Relaxed structures: GaAlAsSb

One point defect at a time was put into GaAlAsSb: Al-on-As antisite; Ga vacancy; As-on-Sb antisite. The perfect cell has 36 atoms. Its lattice was held, and the atoms relaxed.

A neutral Al-on-As antisite in GaAlAsSb (P3m1), 36-atom cell, spin-polarized, relaxed in r2SCAN (VASP):
{"group": "R3m", "cell": {"a": 12.546, "c": 20.696}, "sites": [["Al", "3a", 0, 0, 0.0935], ["Al", "3a", 0, 0, 0.2219], ["Al", "3a", 0, 0, 0.5486], ["Al", "3a", 0, 0, 0.8842], ["Al", "18c", 0.002, 0.3348, 0.5486], ["As", "3a", 0, 0, 0.4292], ["As", "3a", 0, 0, 0.7647], ["As", "18c", 0.0006, 0.3354, 0.0965], ["Ga", "9b", 0.1096, 0.5548, 0.0602], ["Ga", "9b", 0.1105, 0.5552, 0.7296], ["Ga", "9b", 0.111, 0.222, 0.7268], ["Sb", "9b", 0.1079, 0.554, 0.9315], ["Sb", "9b", 0.1095, 0.5547, 0.5997], ["Sb", "9b", 0.1109, 0.2217, 0.5982]]}

A neutral Al-on-As antisite in GaAlAsSb (P3m1), 36-atom cell, spin-polarized, relaxed in PBEsol (VASP):
{"group": "R3m", "cell": {"a": 12.518, "c": 20.659}, "sites": [["Al", "3a", 0, 0, 0.215], ["Al", "3a", 0, 0, 0.5511], ["Al", "3a", 0, 0, 0.7597], ["Al", "3a", 0, 0, 0.8858], ["Al", "18c", 0.0017, 0.3342, 0.2151], ["As", "3a", 0, 0, 0.0954], ["As", "3a", 0, 0, 0.4312], ["As", "18c", 0.0006, 0.3351, 0.7628], ["Ga", "9b", 0.1097, 0.5548, 0.3963], ["Ga", "9b", 0.11, 0.555, 0.7271], ["Ga", "9b", 0.1109, 0.2218, 0.394], ["Sb", "9b", 0.1089, 0.5544, 0.2668], ["Sb", "9b", 0.1089, 0.5545, 0.5987], ["Sb", "9b", 0.1107, 0.2214, 0.2654]]}

A neutral Ga vacancy in GaAlAsSb (P3m1), 36-atom cell, relaxed in r2SCAN (VASP):
{"group": "R3m", "cell": {"a": 12.546, "c": 20.696}, "sites": [["Al", "9b", 0.2074, 0.1037, 0.662], ["Al", "9b", 0.2201, 0.4402, 0.6572], ["Al", "9b", 0.2219, 0.111, 0.3252], ["As", "9b", 0.2206, 0.1103, 0.5425], ["As", "9b", 0.2218, 0.4437, 0.8731], ["As", "9b", 0.222, 0.4439, 0.5399], ["Ga", "3a", 0, 0, 0.1697], ["Ga", "3a", 0, 0, 0.5045], ["Ga", "18c", 0.0007, 0.3373, 0.1723], ["Sb", "3a", 0, 0, 0.0404], ["Sb", "3a", 0, 0, 0.3756], ["Sb", "3a", 0, 0, 0.7305], ["Sb", "18c", 0.0016, 0.3334, 0.3764]]}

A neutral Ga vacancy in GaAlAsSb (P3m1), 36-atom cell, relaxed in PBEsol (VASP):
{"group": "R3m", "cell": {"a": 12.518, "c": 20.659}, "sites": [["Al", "9b", 0.2049, 0.1024, 0.6619], ["Al", "9b", 0.2207, 0.4414, 0.655], ["Al", "9b", 0.2217, 0.4434, 0.9913], ["As", "9b", 0.2095, 0.1048, 0.87], ["As", "9b", 0.2212, 0.1106, 0.5423], ["As", "9b", 0.2214, 0.4428, 0.8724], ["Ga", "3a", 0, 0, 0.1695], ["Ga", "3a", 0, 0, 0.5055], ["Ga", "18c", 0.0071, 0.3337, 0.5072], ["Sb", "3a", 0, 0, 0.0407], ["Sb", "3a", 0, 0, 0.3766], ["Sb", "3a", 0, 0, 0.7351], ["Sb", "18c", 0.0024, 0.3349, 0.3773]]}

A neutral As-on-Sb antisite in GaAlAsSb (P3m1), 36-atom cell, relaxed in r2SCAN (VASP):
{"group": "R3m", "cell": {"a": 12.546, "c": 20.696}, "sites": [["Al", "9b", 0.2105, 0.1052, 0.6641], ["Al", "9b", 0.2209, 0.1104, 0.9931], ["Al", "9b", 0.2222, 0.1111, 0.3277], ["As", "3a", 0, 0, 0.7084], ["As", "9b", 0.2205, 0.1102, 0.5437], ["As", "9b", 0.2207, 0.1103, 0.8731], ["As", "9b", 0.2222, 0.1111, 0.2086], ["Ga", "3a", 0, 0, 0.1718], ["Ga", "3a", 0, 0, 0.5046], ["Ga", "3a", 0, 0, 0.8313], ["Ga", "18c", 0.0009, 0.3335, 0.1715], ["Sb", "3a", 0, 0, 0.0431], ["Sb", "3a", 0, 0, 0.3764], ["Sb", "18c", 0.0004, 0.3318, 0.7092]]}

A neutral As-on-Sb antisite in GaAlAsSb (P3m1), 36-atom cell, relaxed in PBEsol (VASP):
{"group": "R3m", "cell": {"a": 12.518, "c": 20.659}, "sites": [["Al", "9b", 0.2106, 0.1053, 0.6642], ["Al", "9b", 0.2209, 0.1104, 0.993], ["Al", "9b", 0.2221, 0.1111, 0.3276], ["As", "3a", 0, 0, 0.7089], ["As", "9b", 0.2205, 0.1103, 0.5435], ["As", "9b", 0.2207, 0.1103, 0.8727], ["As", "9b", 0.2222, 0.4444, 0.8748], ["Ga", "3a", 0, 0, 0.1718], ["Ga", "3a", 0, 0, 0.5048], ["Ga", "3a", 0, 0, 0.8314], ["Ga", "18c", 0.001, 0.3336, 0.1715], ["Sb", "3a", 0, 0, 0.0434], ["Sb", "3a", 0, 0, 0.3767], ["Sb", "18c", 0.0004, 0.3319, 0.7095]]}
